Sr2BiNbO6 (Pmm2)

This crystal was built from Ba2BiNbO6 (Pmm2; itself made from BaTiO3 by substitution) by replacing Ba by Sr.

VASP relaxed the cell in PBEsol, with PBE PAW potentials (O, Sr_sv, Nb_sv, Bi_d), a 520 eV cutoff, Gaussian smearing of 0.02 eV. That geometry also served for the hybrid PBE0@PBE (GPAW) and mBJ (VASP). A copy was also relaxed with the machine-learned potential SevenNet-l3i5.

Computing times, on virtual CPUs of a shared server
Method | k-points | One run
PBEsol (VASP) | 6×3×5 | not given
mBJ (VASP) | 6×3×5 | not given
PBE0@PBE (GPAW) | 4×2×3 | 3.9 min on 4 CPUs
SevenNet-l3i5 | n/a | under 1 s on 1 CPU
One run is the wall time to compute the 10-atom cell from scratch, at fixed geometry with those k-points, plus any analysis of its bands, orbitals and charges, which differs between methods.

A machine-learned potential finds that this structure, once disturbed, distorts and gains at least 49 meV per atom. Spin-orbit coupling is left out of the properties listed below, though the crystal holds Bi.

Property | Method and value
Band gap (eV) | PBEsol gives 1.37, PBE0@PBE gives 3.46, mBJ gives 1.59
Formation energy (eV/atom) | PBEsol gives −2.456, SevenNet-l3i5 gives −2.328
Volume per atom (Å³) | PBEsol gives 16.64, SevenNet-l3i5 gives 17.64
Harmonic-mean electron mass (m_e) | PBEsol gives 1.775

In PBEsol the gap is indirect; the valence edge is mainly O p; the conduction edge is mainly Nb d.

At 0 K, SevenNet-l3i5 finds it unstable, with imaginary vibration at the zone centre (down to 90i cm⁻¹).

Orthorhombic, Pmm2 (No. 25), with a = 3.977 Å, b = 7.819 Å, c = 5.353 Å
O 1c (1/2, 0, 0.933), 2g (0, 0.219, 0.022), 1a (0, 0, 0.525), 1d (1/2, 1/2, 0.023), 1b (0, 1/2, 0.437)
Nb 1a (0, 0, 0.869)
Sr 2h (1/2, 0.263, 0.299)
Bi 1b (0, 1/2, 0.849)

Sr has 8 O at 2.37 to 3.11 Å; Nb has 5 O at 1.84 to 2.02 Å; Bi has 5 O at 2.19 to 2.38 Å.